Orthorhombic Ba5SrTa2N6 from first principles

This crystal was derived from Ca3NbN3 (Cmcm) by replacing Ca by Sr, then replacing Nb by Ta, then replacing 83.3% of the Sr by Ba in an ordered pattern.

How was it computed?
The geometry is from HSE06 (VASP, 520 eV cutoff) under symmetry constraints. Values from r2SCAN (VASP) follow a separate relaxation.

Computing times, on virtual CPUs of a shared Intel Xeon server
Method | k-points | One run
HSE06 (VASP) | 2×2×3 | 7.2 min on 16 CPUs
r2SCAN (VASP) | 4×4×5 | 5.2 min on 4 CPUs
LAK (VASP) | 4×4×5 | 11 min on 2 CPUs
SCAN0 (VASP) | 2×2×3 | 7.3 min on 12 CPUs
G0W0@r2SCAN (VASP) | 2×2×3 | 30 min on 16 CPUs
evGW@r2SCAN (VASP) | 2×2×2 | 21 min on 16 CPUs
One run is the wall time to compute the 14-atom cell from scratch, at fixed geometry with those k-points, plus any analysis of its bands, orbitals and charges, which differs between methods. Semilocal runs correct the energies, forces and stresses of HSE06 (VASP) for a coarse k-mesh, and a single run's time leaves them out.

A machine-learned potential finds that this structure, once disturbed, distorts and gains at least 6 meV per atom. The HSE06 k-mesh is coarse, which can put its gap about 0.05 eV off.

Where are the atoms?
The crystal is orthorhombic (Amm2). Its primitive cell in extended XYZ format, in Å:
14
Lattice="4.6882 -5.7802 0 4.6882 5.7802 0 0 0 5.8647" pbc="T T T"
N 4.688 4.316 4.399
N 4.688 -4.303 1.466
N 6.406 1.479 4.399
N 2.939 -1.503 1.466
N 6.437 -1.503 1.466
N 2.97 1.479 4.399
Ba 4.688 -4.511 4.399
Ba 6.615 -1.294 4.399
Ba 2.763 1.291 1.466
Ba 6.613 1.291 1.466
Ba 2.761 -1.294 4.399
Sr 4.688 4.542 1.466
Ta 4.688 2.358 4.399
Ta 4.688 -2.348 1.466

What does the calculation predict?
Property | HSE06 | r2SCAN
Band gap (eV) | 1.26 | 0.81
Formation energy (eV/atom) | −0.869 | −1.025
Volume per atom (Å³) | 22.70 | 22.82
Harmonic-mean electron mass (m_e) | 0.518 | 0.491

In HSE06 the gap is nearly direct; the conduction edge is mainly Ba d and Sr d. evGW@r2SCAN tends to overestimate gaps. The self-consistent evGW@r2SCAN in the program VASP gives a band gap of 1.39 eV. SCAN0 typically makes a semiconductor's gap 0.7 eV too wide. The hybrid SCAN0 in the program VASP disagrees on the band gap, giving 2.04 eV. PBEsol in the program VASP disagrees on the band gap, giving 0.47 eV.

What is known of its stability?
At 0 K, the machine-learned potential PET-MAD-S 1.6+D3(BJ) finds a vibration that is very soft or unstable.